Tl2SeI4 (I4/mmm)

The starting structure is a calculated one from the Alexandria database (agm003464954).

How was it computed?
Our DFT code relaxed the cell in r2SCAN, with our DFT code's soft PAW datasets, plane waves to 500 eV, Gaussian smearing of 0.1 eV. That geometry also served for the hybrid HSE06 (our DFT code). A copy was also relaxed with PBEsol (VASP) and the machine-learned potential PET-OMAD-S.

Computing times, on virtual CPUs of a shared AMD EPYC server
Method | k-points | One run
r2SCAN (our DFT code) | 6×6×6 | 67 s on 1 CPU
r2SCAN (VASP) | 6×6×6 | not given
PBEsol (VASP) | 6×6×6 | not given
SCAN (GPAW) | 6×6×6 | not given
DD-RSH-CAM (VASP) | 3×3×3 | not given
HSE06 (our DFT code) | 3×3×3 | 32 s on 2 CPUs
PET-OMAD-S | n/a | under 1 s on 1 CPU
One run is the wall time to compute the 7-atom cell from scratch, at fixed geometry with those k-points, plus any analysis of its bands, orbitals and charges, which differs between methods. One run of DD-RSH-CAM (VASP) leaves out the run for its permittivity.

Spin-orbit coupling is left out of the properties listed below, though the crystal holds I and Tl. The formation energy's elemental references include the I2 molecule.

What does the calculation predict?
Property | r2SCAN | HSE06 | PBEsol | PET-OMAD-S
Band gap (eV) | 1.33 | 1.91 | 0.95 | n/a
Formation energy (eV/atom) | −0.542 | n/a | −0.498 | −0.455
Volume per atom (Å³) | 42.40 | n/a | 39.25 | 38.54
Bulk modulus (GPa) | n/a | n/a | n/a | 13
Harmonic-mean electron mass (m_e) | 0.463 | n/a | 0.387 | n/a
Harmonic-mean hole mass (m_e) | 0.85 | n/a | 0.59 | n/a

In r2SCAN the gap is indirect; the valence edge is mainly I p and Se p; the conduction edge is mainly Se p and I p. M11-L in the program VASP has no result, as it failed a test of convergence.

What is known of its stability?
At 0 K, PBEsol finds no imaginary vibration at the zone centre.

Where are the atoms?
The crystal is tetragonal (I4/mmm). Its primitive cell in POSCAR format:
Tl2SeI4
1.0
-4.0613 4.0613 4.4986
4.0613 -4.0613 4.4986
4.0613 4.0613 -4.4986
Se I Tl
1 4 2
Direct
0 0 0
0.2456 0.2456 0.4911
0.7544 0.7544 0.5089
0.2456 0.7544 0
0.7544 0.2456 0
0.75 0.25 0.5
0.25 0.75 0.5

Tl has 8 I at 3.65 Å; Se has 4 I at 2.82 Å.